Relaxed structures: CeRu2Si2

The amount of Ni in CeRu2Si2 was varied, by putting it in place of one Si atom in cells of 25 and 10 atoms. In each cell the atoms and the lattice relaxed.

CeRu2Si2 (I4/mmm), spin-polarized, relaxed in PBEsol:
{"group": "I4/mmm", "cell": {"a": 4.154, "c": 9.602}, "sites": [["Ce", "2a", 0, 0, 0], ["Ru", "4d", 0, 0.5, 0.25], ["Si", "4e", 0, 0, 0.3686]]}

Ni substituting for Si in CeRu2Si2 (I4/mmm), 10% Ni, spin-polarized, relaxed in PBEsol:
{"group": "I4", "cell": {"a": 9.267, "c": 9.555}, "sites": [["Ce", "2a", 0, 0, 0.9996], ["Ce", "8c", 0.0997, 0.7039, 0.4957], ["Ni", "2a", 0, 0, 0.3986], ["Ru", "4b", 0, 0.5, 0.2477], ["Ru", "8c", 0.0978, 0.1959, 0.2498], ["Ru", "8c", 0.0995, 0.2002, 0.7516], ["Si", "2a", 0, 0, 0.6293], ["Si", "8c", 0.1005, 0.6995, 0.1302], ["Si", "8c", 0.1013, 0.6978, 0.867]]}

Ni substituting for Si in CeRu2Si2 (I4/mmm), 25% Ni, spin-polarized, relaxed in PBEsol:
10
Lattice="-2.0721 -2.0721 -4.7212 2.0721 2.0721 -4.7212 4.1421 -4.1421 0" pbc="T T T"
Ce 0 0 -9.364
Si 2.071 -2.071 -8.101
Si 0 0 -5.947
Ce 2.071 -2.071 -4.659
Ni 0 0 -3.78
Ru 2.121 -4.135 -2.359
Ru 4.135 -2.121 -2.359
Ru 0.007 -2.021 -2.359
Ru 2.021 -0.007 -2.359
Si 2.071 -2.071 -1.206
